Computed properties of Zr3BN (R-3)

This crystal was built from Zr3CN (R-3; itself made from Zr3N2 by substitution) by replacing C by B.

Method
r2SCAN: meta-GGA DFT, gave the structure
HSE06: hybrid DFT, relaxed for itself

Computing times, on virtual CPUs of a shared AMD EPYC server
Method | k-points | One run
r2SCAN | 7×7×7 | 60 s on 1 CPU
r2SCAN+SOC | 7×7×7 | 60 s on 2 CPUs
HSE06 | 7×7×7 | 40 s on 8 CPUs
HISS | 7×7×7 | 44 s on 8 CPUs
One run is the wall time to compute the 10-atom cell from scratch, at fixed geometry with those k-points, plus any analysis of its bands, orbitals and charges, which differs between methods.

The resistivity is only the part that phonons cause in a perfect, ordered crystal, by the Boltzmann equation with harmonic phonons and no thermal expansion. In tests, half of 74 compounds measured 1.1 to 2 times r2SCAN's value, or 1.2 to 2.1 times PBEsol's, in part from their defects. A quarter measured more, carbides often several times as much, and a few about a third less than was computed. With a mean free path under about 3 nm a real metal's resistivity begins to saturate. That is left out, and may be why PBEsol puts titanium's and vanadium's about 25% high. Vanadium's is 60% high in r2SCAN, which makes its coupling too strong. The mean over directions is the inverse of the mean conductivity, and is near a polycrystal's value. HSE06 tends to make a metal's bands too wide and its moments too large, so a GGA is often nearer to measurement.

Structure
{"space_group": "R-3 (No. 148, hexagonal axes)", "abc_angstrom": [5.791, 5.791, 16.26], "angles": [90, 90, 120], "sites": [["B", "6c", 0, 0, 0.3418], ["N", "6c", 0, 0, 0.1624], ["Zr", "18f", 0.3285, 0.0119, 0.2477]]}

Stability
At 0 K, r2SCAN finds no imaginary vibration in a supercell of 80 atoms.

Properties
Formation energy (eV/atom): r2SCAN gives −0.976, HSE06 gives −0.947
Volume per atom (Å³): r2SCAN gives 15.74, HSE06 gives 15.54
Resistivity from phonons at 300 K (mean over directions), in μΩ cm: r2SCAN gives 108

It has no band gap in r2SCAN, and the states at the Fermi level are mainly Zr d. It has none in HSE06 or HISS either.